Relaxed structures: HfV3In2C2

Films of HfV3In2C2 with (11-20) faces were cut to different thicknesses. Each has the bulk's composition, and bare surfaces. Indices refer to the conventional cell of the ordered crystal (P3m1). The in-plane lattice was held at the bulk's, and all atoms relaxed.

HfV3In2C2 (P3m1), relaxed in r2SCAN+rVV10:
{"group": "P3m1", "cell": {"a": 3.081, "c": 13.803}, "sites": [["C", "1c", "2/3", "1/3", 0.4241], ["C", "1c", "2/3", "1/3", 0.9035], ["Hf", "1a", 0, 0, 0.0013], ["In", "1a", 0, 0, 0.6635], ["In", "1b", "1/3", "2/3", 0.1859], ["V", "1a", 0, 0, 0.3523], ["V", "1b", "1/3", "2/3", 0.4964], ["V", "1b", "1/3", "2/3", 0.8294]]}

The (11-20) surface of HfV3In2C2 (P3m1), 4.6 Å film, relaxed in r2SCAN:
24
Lattice="13.8398 0 0 0 5.3568 0 0 0 16.0591" pbc="T T F"
In 11.296 1.116 6.399
In 4.591 2.401 6.444
Hf 0.134 2.799 6.366
C 1.263 4.577 6.545
C 7.984 4.449 6.586
V 2.319 0.764 6.826
V 6.834 0.602 6.888
V 9.154 2.93 6.893
Hf 13.733 0.122 8.03
C 8 1.751 8.03
C 1.15 1.918 8.03
V 6.923 3.524 8.03
V 2.23 3.638 8.03
In 11.516 3.745 8.03
In 4.565 4.972 8.03
V 9.09 5.339 8.03
V 6.834 0.602 9.171
V 2.319 0.764 9.233
V 9.154 2.93 9.166
C 7.984 4.449 9.473
C 1.263 4.577 9.514
In 4.591 2.401 9.615
In 11.296 1.116 9.661
Hf 0.134 2.799 9.693

The (11-20) surface of HfV3In2C2 (P3m1), 4.6 Å film, relaxed in PBEsol:
24
Lattice="13.7927 0 0 0 5.3046 0 0 0 16.0591" pbc="T T F"
In 11.253 1.077 6.412
Hf 0.123 2.755 6.385
In 4.579 2.402 6.46
C 7.957 4.406 6.591
C 1.267 4.524 6.55
V 2.308 0.772 6.822
V 6.805 0.611 6.896
V 9.126 2.893 6.897
Hf 13.692 0.11 8.03
C 7.975 1.739 8.03
C 1.163 1.896 8.03
V 6.898 3.497 8.03
V 2.229 3.6 8.03
In 11.475 3.695 8.03
In 4.541 4.955 8.03
V 9.055 5.286 8.03
V 6.805 0.611 9.163
V 2.308 0.772 9.237
V 9.126 2.893 9.162
C 7.957 4.406 9.468
C 1.267 4.524 9.509
In 11.253 1.077 9.647
In 4.579 2.402 9.599
Hf 0.123 2.755 9.675

The (11-20) surface of HfV3In2C2 (P3m1), 4.6 Å film, relaxed in r2SCAN+rVV10:
24
Lattice="13.8041 0 0 0 5.3371 0 0 0 16.0591" pbc="T T F"
In 11.266 1.101 6.403
Hf 0.13 2.785 6.363
In 4.58 2.403 6.45
C 1.261 4.561 6.545
C 7.964 4.432 6.584
V 2.314 0.766 6.823
V 6.812 0.603 6.887
V 9.134 2.917 6.892
Hf 13.695 0.121 8.03
C 7.979 1.744 8.03
C 1.146 1.911 8.03
V 6.902 3.511 8.03
V 2.227 3.623 8.03
In 11.49 3.721 8.03
In 4.55 4.961 8.03
V 9.071 5.319 8.03
V 6.812 0.603 9.172
V 2.314 0.766 9.236
V 9.134 2.917 9.167
C 7.964 4.432 9.475
C 1.261 4.561 9.514
In 4.58 2.403 9.609
In 11.266 1.101 9.656
Hf 0.13 2.785 9.696

The (11-20) surface of HfV3In2C2 (P3m1), 6.1 Å film, relaxed in r2SCAN:
32
Lattice="13.8398 0 0 0 5.3568 0 0 0 17.5886" pbc="T T F"
Hf 0.23 2.725 6.304
In 11.272 1.102 6.402
In 4.627 2.451 6.459
C 7.964 4.439 6.553
C 1.344 4.527 6.558
V 7.018 0.734 6.735
V 2.315 0.771 6.743
V 8.923 2.785 6.685
In 11.338 3.681 7.847
V 9.028 0.014 8.01
Hf 13.752 0.062 7.976
C 1.197 1.871 7.999
In 4.629 5.162 7.981
C 8.01 1.795 8.098
V 2.251 3.613 8.095
V 6.952 3.551 8.072
V 2.251 0.935 9.494
V 6.952 0.873 9.517
C 8.01 4.474 9.49
In 4.629 2.484 9.608
V 9.028 2.692 9.579
Hf 13.752 2.74 9.613
C 1.197 4.55 9.59
In 11.338 1.002 9.742
V 2.315 3.45 10.846
V 8.923 0.106 10.903
V 7.018 3.412 10.853
C 1.344 1.849 11.031
C 7.964 1.761 11.036
In 4.627 5.129 11.13
In 11.272 3.78 11.186
Hf 0.23 0.047 11.284

The (11-20) surface of HfV3In2C2 (P3m1), 6.1 Å film, relaxed in PBEsol:
32
Lattice="13.7927 0 0 0 5.3046 0 0 0 17.5886" pbc="T T F"
Hf 0.218 2.698 6.332
In 11.221 1.064 6.428
In 4.607 2.455 6.464
C 7.942 4.417 6.591
C 1.346 4.484 6.562
V 8.923 2.78 6.724
V 6.943 0.724 6.761
V 2.327 0.767 6.769
In 11.31 3.639 7.865
Hf 13.714 0.058 7.983
C 1.206 1.852 8.009
In 4.608 5.116 7.989
V 9.001 0.001 8.054
C 7.97 1.759 8.08
V 6.918 3.512 8.079
V 2.252 3.573 8.099
V 2.252 0.921 9.49
V 6.918 0.86 9.509
V 9.001 2.653 9.535
C 7.97 4.411 9.509
In 4.608 2.464 9.6
Hf 13.714 2.71 9.605
C 1.206 4.504 9.58
In 11.31 0.987 9.723
V 2.327 3.42 10.819
V 6.943 3.376 10.828
V 8.923 0.128 10.865
C 1.346 1.832 11.026
C 7.942 1.765 10.997
In 4.607 5.108 11.124
In 11.221 3.716 11.16
Hf 0.218 0.046 11.257

The (11-20) surface of HfV3In2C2 (P3m1), 6.1 Å film, relaxed in r2SCAN+rVV10:
32
Lattice="13.8041 0 0 0 5.3371 0 0 0 17.5886" pbc="T T F"
Hf 0.222 2.713 6.305
In 11.243 1.087 6.41
In 4.615 2.453 6.467
C 7.945 4.427 6.562
C 1.341 4.511 6.557
V 6.995 0.74 6.732
V 2.314 0.772 6.742
V 8.901 2.769 6.681
In 11.31 3.659 7.851
V 9.012 0.012 8.017
Hf 13.713 0.059 7.978
C 1.195 1.863 8
In 4.617 5.149 7.984
C 7.99 1.786 8.098
V 6.929 3.537 8.072
V 2.249 3.599 8.093
V 2.249 0.931 9.496
V 6.929 0.869 9.516
C 7.99 4.454 9.491
In 4.617 2.481 9.604
V 9.012 2.681 9.572
Hf 13.713 2.728 9.611
C 1.195 4.532 9.588
In 11.31 0.991 9.738
V 2.314 3.441 10.846
V 8.901 0.101 10.907
V 6.995 3.409 10.857
C 1.341 1.842 11.031
C 7.945 1.759 11.027
In 4.615 5.122 11.122
In 11.243 3.756 11.179
Hf 0.222 0.045 11.283

The (11-20) surface of HfV3In2C2 (P3m1), 7.6 Å film, relaxed in r2SCAN:
40
Lattice="13.8398 0 0 0 5.3568 0 0 0 19.1182" pbc="T T F"
In 11.239 1.067 6.334
Hf 0.257 2.715 6.3
In 4.652 2.496 6.431
C 1.392 4.514 6.529
C 7.947 4.448 6.571
V 2.35 0.791 6.727
V 7.015 0.754 6.731
V 8.895 2.791 6.682
In 11.345 3.663 7.766
Hf 13.768 0.063 7.893
C 1.237 1.857 8.01
V 2.282 3.621 8.049
In 4.641 5.205 7.97
V 9.02 5.34 8.029
C 8.006 1.771 8.12
V 6.947 3.54 8.076
V 2.211 0.929 9.559
V 6.976 0.869 9.559
In 11.295 0.903 9.559
In 4.595 2.56 9.559
V 9.024 2.675 9.559
Hf 13.76 2.73 9.559
C 1.192 4.528 9.559
C 8.007 4.454 9.559
C 8.006 1.771 10.998
V 6.947 3.54 11.042
C 1.237 1.857 11.109
V 2.282 3.621 11.069
In 4.641 5.205 11.148
V 9.02 5.34 11.089
Hf 13.768 0.063 11.225
In 11.345 3.663 11.352
V 2.35 0.791 12.391
V 7.015 0.754 12.387
V 8.895 2.791 12.437
C 7.947 4.448 12.547
C 1.392 4.514 12.589
In 4.652 2.496 12.687
In 11.239 1.067 12.784
Hf 0.257 2.715 12.818

The (11-20) surface of HfV3In2C2 (P3m1), 7.6 Å film, relaxed in PBEsol:
40
Lattice="13.7927 0 0 0 5.3046 0 0 0 19.1182" pbc="T T F"
Hf 0.242 2.695 6.333
In 11.194 1.028 6.361
In 4.638 2.498 6.449
C 1.396 4.475 6.541
C 7.923 4.406 6.606
V 8.888 2.761 6.712
V 6.967 0.746 6.75
V 2.357 0.791 6.757
In 11.306 3.614 7.795
Hf 13.725 0.06 7.907
C 1.238 1.841 8.019
In 4.625 5.163 7.979
C 7.97 1.747 8.115
V 6.915 3.505 8.096
V 2.279 3.586 8.067
V 8.993 5.286 8.056
V 2.207 0.923 9.559
V 6.943 0.858 9.559
In 11.259 0.892 9.559
In 4.577 2.539 9.559
V 8.989 2.648 9.559
Hf 13.716 2.7 9.559
C 7.973 4.409 9.559
C 1.189 4.489 9.559
C 7.97 1.747 11.003
V 6.915 3.505 11.022
C 1.238 1.841 11.099
V 2.279 3.586 11.051
In 4.625 5.163 11.139
V 8.993 5.286 11.063
Hf 13.725 0.06 11.212
In 11.306 3.614 11.324
V 6.967 0.746 12.368
V 2.357 0.791 12.361
V 8.888 2.761 12.406
C 7.923 4.406 12.513
C 1.396 4.475 12.578
In 4.638 2.498 12.67
In 11.194 1.028 12.758
Hf 0.242 2.695 12.785

The (11-20) surface of HfV3In2C2 (P3m1), 7.6 Å film, relaxed in r2SCAN+rVV10:
40
Lattice="13.8041 0 0 0 5.3371 0 0 0 19.1182" pbc="T T F"
In 11.209 1.053 6.343
Hf 0.249 2.701 6.304
In 4.64 2.499 6.44
C 1.389 4.496 6.532
C 7.926 4.434 6.58
V 2.347 0.789 6.727
V 6.993 0.761 6.729
V 8.873 2.775 6.679
In 11.314 3.64 7.781
Hf 13.729 0.06 7.898
C 1.235 1.849 8.012
In 4.63 5.194 7.98
V 9.002 5.324 8.033
C 7.986 1.765 8.122
V 6.925 3.526 8.08
V 2.28 3.606 8.053
V 2.211 0.923 9.559
V 6.952 0.866 9.559
In 11.268 0.897 9.559
In 4.583 2.554 9.559
V 9.008 2.669 9.559
Hf 13.721 2.717 9.559
C 7.987 4.439 9.559
C 1.19 4.51 9.559
C 7.986 1.765 10.996
V 6.925 3.526 11.038
C 1.235 1.849 11.107
V 2.28 3.606 11.065
In 4.63 5.194 11.138
V 9.002 5.324 11.085
Hf 13.729 0.06 11.22
In 11.314 3.64 11.338
V 2.347 0.789 12.391
V 6.993 0.761 12.389
V 8.873 2.775 12.439
C 7.926 4.434 12.538
C 1.389 4.496 12.586
In 4.64 2.499 12.678
In 11.209 1.053 12.775
Hf 0.249 2.701 12.814
